Relaxed structures: GaAl3As4

One point defect at a time was put into strained GaAl3As4: Ga-on-Al antisite (site 1 of 3); Al vacancy (site 3 of 3); As vacancy (site 2 of 4). The perfect cell has 32 atoms. Its lattice was held, and the atoms relaxed.

GaAl3As4 (R3m), under -2% of biaxial strain in the (0001) plane ({111} on the underlying cubic axes), relaxed in PBEsol (VASP):
{"group": "R3m", "cell": {"a": 3.934, "c": 39.746}, "sites": [["Al", "3a", 0, 0, 0.2498], ["Al", "3a", 0, 0, 0.4996], ["Al", "3a", 0, 0, 0.7495], ["As", "3a", 0, 0, 0.188], ["As", "3a", 0, 0, 0.4378], ["As", "3a", 0, 0, 0.6877], ["As", "3a", 0, 0, 0.938], ["Ga", "3a", 0, 0, 0.9995]]}

A neutral Ga-on-Al antisite (site 1 of 3) in GaAl3As4 (R3m), under -2% of biaxial strain in the (0001) plane ({111} on the underlying cubic axes), 32-atom cell, relaxed in PBEsol (VASP):
{"group": "R3m", "cell": {"a": 7.869, "c": 39.746}, "sites": [["Al", "3a", 0, 0, 0.5004], ["Al", "3a", 0, 0, 0.7502], ["Al", "9b", 0.0003, 0.5001, 0.2505], ["Al", "9b", 0.1667, 0.3334, 0.0835], ["Al", "9b", 0.1668, 0.3336, 0.8337], ["As", "3a", 0, 0, 0.062], ["As", "3a", 0, 0, 0.3122], ["As", "3a", 0, 0, 0.5622], ["As", "3a", 0, 0, 0.8121], ["As", "9b", 0.0001, 0.5, 0.062], ["As", "9b", 0.0001, 0.5, 0.5622], ["As", "9b", 0.1667, 0.3334, 0.1453], ["As", "9b", 0.1667, 0.3334, 0.6456], ["Ga", "3a", 0, 0, 0.0005], ["Ga", "3a", 0, 0, 0.2505], ["Ga", "9b", 0, 0.5, 0.0004]]}

A neutral Al vacancy (site 3 of 3) in GaAl3As4 (R3m), under -2% of biaxial strain in the (0001) plane ({111} on the underlying cubic axes), 32-atom cell, spin-polarized, relaxed in PBEsol (VASP):
{"group": "R3m", "cell": {"a": 7.869, "c": 39.746}, "sites": [["Al", "3a", 0, 0, 0.75], ["Al", "3a", 0, 0, 0.9997], ["Al", "9b", 0.0001, 0.5001, 0.7505], ["Al", "9b", 0.0129, 0.5064, 0.9989], ["Al", "9b", 0.1679, 0.3359, 0.5835], ["As", "3a", 0, 0, 0.0619], ["As", "3a", 0, 0, 0.305], ["As", "3a", 0, 0, 0.5624], ["As", "3a", 0, 0, 0.8128], ["As", "9b", 0.001, 0.5005, 0.8125], ["As", "9b", 0.0016, 0.5008, 0.0616], ["As", "9b", 0.0022, 0.5011, 0.3122], ["As", "9b", 0.1782, 0.3565, 0.8971], ["Ga", "3a", 0, 0, 0.5009], ["Ga", "9b", 0.1674, 0.3347, 0.8359]]}

A neutral As vacancy (site 2 of 4) in GaAl3As4 (R3m), under -2% of biaxial strain in the (0001) plane ({111} on the underlying cubic axes), 32-atom cell, relaxed in PBEsol (VASP):
{"group": "R3m", "cell": {"a": 7.869, "c": 39.746}, "sites": [["Al", "3a", 0, 0, 0.0109], ["Al", "3a", 0, 0, 0.2504], ["Al", "3a", 0, 0, 0.7499], ["Al", "9b", 0.023, 0.5115, 0.7473], ["Al", "9b", 0.1679, 0.3358, 0.3335], ["Al", "9b", 0.1683, 0.3365, 0.5846], ["As", "3a", 0, 0, 0.3122], ["As", "3a", 0, 0, 0.5627], ["As", "3a", 0, 0, 0.8119], ["As", "9b", 0.0011, 0.5006, 0.0619], ["As", "9b", 0.005, 0.5025, 0.8102], ["As", "9b", 0.1667, 0.3334, 0.8953], ["As", "9b", 0.1726, 0.3452, 0.6475], ["Ga", "3a", 0, 0, 0.4984], ["Ga", "9b", 0.1669, 0.3337, 0.8335]]}
